Relaxed structures: CaSnO3

One point defect at a time was put into CaSnO3: Ca vacancy; Sn-on-Ca antisite; Li interstitial. The perfect cell has 30 atoms. Its lattice was held, and the atoms relaxed.

A neutral Ca vacancy in CaSnO3 (R-3), 30-atom cell, spin-polarized, relaxed in PBEsol (VASP):
29
Lattice="-5.5118 0 0 -2.7559 -4.7734 0 0 0 15.2521" pbc="T T T"
Ca -2.756 -1.591 0.48
O -4.512 -4.49 1.282
O -7.144 -3.394 1.282
O -4.879 -1.663 1.282
Sn 0 0 2.386
Sn -5.512 -3.182 2.623
O -6.533 -4.697 3.527
O -3.69 -3.31 3.527
O -6.312 -1.54 3.527
Ca -2.756 -1.591 4.728
O -1.741 -2.787 6.512
O -4.299 -1.872 6.512
O -2.228 -0.114 6.512
Sn -5.512 -3.182 7.504
Sn -2.756 -1.591 7.925
O -6.174 -4.669 8.888
O -3.893 -3.013 8.888
O -6.468 -1.865 8.888
Ca 0 0 9.758
Ca -5.512 -3.182 10.679
O -2.088 -3.283 11.561
O -4.555 -1.323 11.561
O -1.625 -0.167 11.561
Sn -2.756 -1.591 12.529
Sn 0 0 12.927
O -3.423 -3.079 13.884
O -1.134 -1.425 13.884
O -3.711 -0.269 13.884
Ca -5.512 -3.182 14.754

A neutral Sn-on-Ca antisite in CaSnO3 (R-3), 30-atom cell, relaxed in PBEsol (VASP):
30
Lattice="-5.5118 0 0 -2.7559 -4.7734 0 0 0 15.2521" pbc="T T T"
Ca -2.756 -1.591 0.443
O -4.541 -4.501 1.312
O -7.14 -3.364 1.312
O -4.855 -1.682 1.312
Sn 0 0 2.306
Sn -5.512 -3.182 2.662
O -6.608 -4.639 3.63
O -3.703 -3.403 3.63
O -6.225 -1.505 3.63
Ca -2.756 -1.591 4.63
Sn 0 0 5.598
O -1.762 -2.859 6.492
O -4.351 -1.818 6.492
O -2.155 -0.096 6.492
Sn -5.512 -3.182 7.5
Sn -2.756 -1.591 7.882
O -6.187 -4.676 8.848
O -3.881 -3.02 8.848
O -6.468 -1.851 8.848
Ca 0 0 9.767
Ca -5.512 -3.182 10.665
O -2.087 -3.282 11.548
O -4.555 -1.325 11.548
O -1.626 -0.166 11.548
Sn -2.756 -1.591 12.519
Sn 0 0 12.919
O -3.428 -3.081 13.874
O -1.13 -1.428 13.874
O -3.71 -0.264 13.874
Ca -5.512 -3.182 14.779

A neutral Li interstitial in CaSnO3 (R-3), 30-atom cell, relaxed in PBEsol (VASP):
{"group": "P-3", "cell": {"a": 5.512, "c": 15.252}, "sites": [["Ca", "2c", 0, 0, 0.3673], ["Ca", "2d", "1/3", "2/3", 0.692], ["Ca", "2d", "1/3", "2/3", 0.9667], ["Li", "1a", 0, 0, 0], ["O", "6g", 0.0225, 0.6346, 0.5759], ["O", "6g", 0.0319, 0.7149, 0.2459], ["O", "6g", 0.0614, 0.3388, 0.0853], ["Sn", "2c", 0, 0, 0.1649], ["Sn", "2d", "1/3", "2/3", 0.1775], ["Sn", "2d", "1/3", "2/3", 0.4859]]}
